Relaxed structures: LaLuNb2O8

One point defect at a time was put into LaLuNb2O8: O vacancy (site 2 of 4); Nb vacancy (6-fold site); Li interstitial. The perfect cell has 24 atoms. Its lattice was held, and the atoms relaxed.

LaLuNb2O8 (P2), relaxed in r2SCAN:
{"group": "P2", "cell": {"a": 5.168, "b": 5.556, "c": 5.379, "beta": 95.83}, "sites": [["La", "1b", 0, 0.2376, 0.5], ["Lu", "1a", 0, 0.7615, 0], ["Nb", "1c", 0.5, 0.3043, 0], ["Nb", "1d", 0.5, 0.6978, 0.5], ["O", "2e", 0.2553, 0.0815, 0.8643], ["O", "2e", 0.2554, 0.9032, 0.3392], ["O", "2e", 0.2649, 0.5708, 0.7412], ["O", "2e", 0.2736, 0.4438, 0.2317]]}

LaLuNb2O8 (P2), relaxed in PBEsol:
{"group": "P2", "cell": {"a": 5.152, "b": 5.511, "c": 5.348, "beta": 96.24}, "sites": [["La", "1b", 0, 0.2376, 0.5], ["Lu", "1a", 0, 0.7613, 0], ["Nb", "1c", 0.5, 0.3063, 0], ["Nb", "1d", 0.5, 0.6965, 0.5], ["O", "2e", 0.2537, 0.9055, 0.3408], ["O", "2e", 0.2539, 0.0799, 0.8654], ["O", "2e", 0.2654, 0.5683, 0.7419], ["O", "2e", 0.2719, 0.4454, 0.2324]]}

LaLuNb2O8 (P2), relaxed in r2SCAN+D3(BJ)-ATM:
{"group": "P2", "cell": {"a": 5.162, "b": 5.539, "c": 5.368, "beta": 95.84}, "sites": [["La", "1b", 0, 0.2377, 0.5], ["Lu", "1a", 0, 0.761, 0], ["Nb", "1c", 0.5, 0.3038, 0], ["Nb", "1d", 0.5, 0.6985, 0.5], ["O", "2e", 0.2555, 0.0802, 0.8637], ["O", "2e", 0.2555, 0.9045, 0.3387], ["O", "2e", 0.2649, 0.5703, 0.7407], ["O", "2e", 0.2728, 0.4445, 0.2308]]}

A neutral O vacancy (site 2 of 4) in LaLuNb2O8 (P2), 24-atom cell, relaxed in r2SCAN:
23
Lattice="4.6322 0 5.3421 -5.1676 5.5555 0.0102 -5.1676 -5.5555 0.0102" pbc="T T T"
Lu -5.161 -1.32 0.018
Lu -5.243 4.28 0.053
O -1.379 0.438 0.699
O -6.562 0.433 0.759
O -3.922 2.544 1.116
O -3.864 -3.121 1.231
O -6.688 -2.407 1.41
O -1.494 -2.422 1.39
O -4.044 5.027 1.84
O -4.088 -0.602 1.893
Nb -2.809 -1.72 2.691
La -5.406 1.314 2.674
La -0.274 1.303 2.668
Nb -2.838 3.896 2.671
O -1.691 5.057 3.53
O -1.691 -0.517 3.577
O 1.004 -2.411 3.936
O -1.804 -3.031 4.13
O -1.764 2.507 4.146
O -4.288 0.416 4.625
O 0.825 0.459 4.641
Nb 2.037 1.711 5.325
Nb -3.1 1.675 5.35

A neutral O vacancy (site 2 of 4) in LaLuNb2O8 (P2), 24-atom cell, relaxed in PBEsol:
23
Lattice="4.5998 0 5.2916 -5.1523 5.5111 0.0282 -5.1523 -5.5111 0.0282" pbc="T T T"
Lu -5.149 -1.306 0.036
Lu -5.217 4.245 0.061
O -1.369 0.426 0.689
O -6.533 0.425 0.766
O -3.916 2.528 1.14
O -3.86 -3.093 1.254
O -6.671 -2.399 1.415
O -1.495 -2.411 1.379
O -4.091 -0.59 1.906
O -4.051 4.993 1.853
Nb -2.811 -1.718 2.68
La -5.401 1.303 2.677
La -0.284 1.289 2.65
Nb -2.839 3.85 2.663
O -1.693 -0.503 3.548
O -1.689 5.027 3.5
O 0.988 -2.403 3.92
O -1.809 -3.002 4.104
O -1.768 2.494 4.114
O -4.299 0.406 4.618
O 0.791 0.457 4.618
Nb -3.11 1.675 5.327
Nb 2.014 1.706 5.288

A neutral O vacancy (site 2 of 4) in LaLuNb2O8 (P2), 24-atom cell, relaxed in r2SCAN+D3(BJ)-ATM:
23
Lattice="4.627 0 5.331 -5.162 5.5388 0.0104 -5.162 -5.5388 0.0104" pbc="T T T"
Lu -5.154 -1.318 0.017
Lu -5.236 4.265 0.051
O -1.379 0.431 0.701
O -6.556 0.425 0.76
O -3.92 2.539 1.11
O -3.863 -3.109 1.224
O -6.681 -2.401 1.409
O -1.494 -2.418 1.39
O -4.04 5.018 1.835
O -4.083 -0.594 1.886
Nb -2.808 -1.713 2.687
La -5.399 1.311 2.668
La -0.274 1.301 2.663
Nb -2.834 3.888 2.666
O -1.69 5.049 3.525
O -1.69 -0.509 3.571
O 1.004 -2.407 3.926
O -1.799 -3.02 4.126
O -1.759 2.503 4.141
O -4.283 0.407 4.613
O 0.825 0.452 4.628
Nb -3.097 1.667 5.34
Nb 2.035 1.703 5.313

A neutral Nb vacancy (6-fold site) in LaLuNb2O8 (P2), 24-atom cell, spin-polarized, relaxed in r2SCAN:
23
Lattice="4.6322 0 5.3421 -5.1676 5.5555 0.0102 -5.1676 -5.5555 0.0102" pbc="T T T"
Lu -5.168 -1.398 0.01
Lu -5.168 4.388 0.01
Nb -2.567 1.687 0.128
O -6.586 0.408 0.627
O -1.305 0.464 0.805
O -3.839 -3.057 1.107
O -1.446 -2.513 1.099
O -6.654 -2.398 1.44
O -3.87 2.407 1.395
O -4.113 -0.417 1.7
O -3.996 5.029 1.808
La -5.606 1.373 2.682
La -0.097 1.373 2.681
Nb -2.851 3.839 2.681
O -1.707 5.029 3.555
O -1.59 -0.417 3.662
O 0.952 -2.398 3.922
O -1.832 2.407 3.968
O -1.863 -3.057 4.255
O -4.256 -2.513 4.264
O -4.398 0.464 4.557
O 0.883 0.408 4.735
Nb -3.135 1.687 5.234

A neutral Nb vacancy (6-fold site) in LaLuNb2O8 (P2), 24-atom cell, spin-polarized, relaxed in PBEsol:
23
Lattice="4.5998 0 5.2916 -5.1523 5.5111 0.0282 -5.1523 -5.5111 0.0282" pbc="T T T"
Lu -5.152 -1.413 0.028
Lu -5.152 4.253 0.028
Nb -2.602 1.697 0.137
O -6.556 0.328 0.634
O -1.307 0.444 0.76
O -3.848 -3.053 1.094
O -1.485 -2.573 1.148
O -3.905 2.477 1.363
O -6.653 -2.412 1.462
O -4.073 -0.269 1.57
O -4.016 5.018 1.835
La -5.561 1.355 2.677
La -0.144 1.355 2.671
Nb -2.852 3.832 2.674
O -1.689 5.018 3.513
O -1.631 -0.269 3.778
O 0.948 -2.412 3.886
O -1.8 2.477 3.985
O -4.22 -2.573 4.2
O -1.857 -3.053 4.254
O -4.398 0.444 4.587
O 0.851 0.328 4.714
Nb -3.102 1.697 5.211

A neutral Nb vacancy (6-fold site) in LaLuNb2O8 (P2), 24-atom cell, spin-polarized, relaxed in r2SCAN+D3(BJ)-ATM:
23
Lattice="4.627 0 5.331 -5.162 5.5388 0.0104 -5.162 -5.5388 0.0104" pbc="T T T"
Lu -5.162 -1.392 0.01
Lu -5.162 4.359 0.01
Nb -2.567 1.681 0.123
O -6.576 0.4 0.629
O -1.306 0.456 0.8
O -3.839 -3.045 1.107
O -1.457 -2.504 1.114
O -6.65 -2.396 1.44
O -3.878 2.414 1.376
O -4.097 -0.413 1.696
O -3.991 5.021 1.803
La -5.594 1.366 2.677
La -0.103 1.366 2.674
Nb -2.849 3.832 2.676
O -1.706 5.021 3.549
O -1.6 -0.413 3.656
O 0.953 -2.396 3.912
O -1.819 2.414 3.976
O -1.858 -3.045 4.245
O -4.24 -2.504 4.238
O -4.391 0.456 4.552
O 0.879 0.4 4.722
Nb -3.13 1.681 5.229

A neutral Li interstitial in LaLuNb2O8 (P2), 24-atom cell, spin-polarized, relaxed in r2SCAN:
25
Lattice="4.6322 0 5.3421 -5.1676 5.5555 0.0102 -5.1676 -5.5555 0.0102" pbc="T T T"
Lu -4.918 -1.31 0.048
Li -7.648 -0.868 0.015
Nb -2.48 1.677 0.005
Nb -7.648 1.781 0.015
O -1.269 0.431 0.744
O -6.487 0.472 0.709
O -6.605 -2.283 1.209
O -3.799 -3.09 1.285
O -1.394 -2.403 1.338
O -3.673 2.321 1.396
O -3.937 4.939 1.712
O -3.943 -0.56 1.873
Nb -2.739 -1.739 2.68
La -5.332 1.274 2.686
La -0.164 1.255 2.676
Nb -2.757 3.816 2.682
O -6.721 -0.56 3.499
O -1.559 -0.616 3.65
O -1.823 -3.235 3.966
O 1.066 -2.403 4.014
O -1.697 2.465 4.077
O -4.059 -2.283 4.164
O 0.94 0.431 4.608
O -4.177 0.472 4.663
Lu -0.578 4.246 5.314

A neutral Li interstitial in LaLuNb2O8 (P2), 24-atom cell, spin-polarized, relaxed in PBEsol:
25
Lattice="4.5998 0 5.2916 -5.1523 5.5111 0.0282 -5.1523 -5.5111 0.0282" pbc="T T T"
Li -7.625 -0.875 0.042
Nb -2.473 1.657 0.014
Nb -7.625 1.758 0.042
Lu -4.909 -1.311 0.06
O -6.444 0.439 0.719
O -1.267 0.411 0.754
O -3.799 -3.058 1.294
O -1.4 -2.394 1.342
O -6.589 -2.286 1.261
O -3.705 2.335 1.363
O -3.931 4.925 1.741
O -3.926 -0.533 1.863
Nb -2.738 -1.723 2.671
La -5.325 1.266 2.687
La -0.173 1.267 2.659
Nb -2.76 3.788 2.675
O -6.725 -0.533 3.512
O -1.568 -0.586 3.606
O -1.794 -3.176 3.984
O 1.054 -2.394 3.976
O -4.062 -2.286 4.114
O -1.699 2.453 4.053
O 0.921 0.411 4.564
O -4.207 0.439 4.656
Lu -0.589 4.2 5.287

A neutral Li interstitial in LaLuNb2O8 (P2), 24-atom cell, spin-polarized, relaxed in r2SCAN+D3(BJ)-ATM:
25
Lattice="4.627 0 5.331 -5.162 5.5388 0.0104 -5.162 -5.5388 0.0104" pbc="T T T"
Lu -4.919 -1.314 0.041
Li -7.64 -0.875 0.015
Nb -2.478 1.664 0.005
Nb -7.64 1.769 0.015
O -6.479 0.457 0.71
O -1.274 0.417 0.753
O -6.597 -2.285 1.227
O -3.798 -3.077 1.275
O -1.394 -2.404 1.342
O -3.691 2.334 1.366
O -3.929 4.939 1.714
O -3.937 -0.549 1.858
Nb -2.738 -1.725 2.671
La -5.326 1.272 2.681
La -0.164 1.26 2.67
Nb -2.753 3.814 2.68
O -6.715 -0.549 3.504
O -1.562 -0.6 3.637
O -1.8 -3.205 3.986
O 1.065 -2.404 3.999
O -4.055 -2.285 4.135
O -1.693 2.462 4.077
O 0.946 0.417 4.588
O -4.173 0.457 4.652
Lu -0.571 4.225 5.31
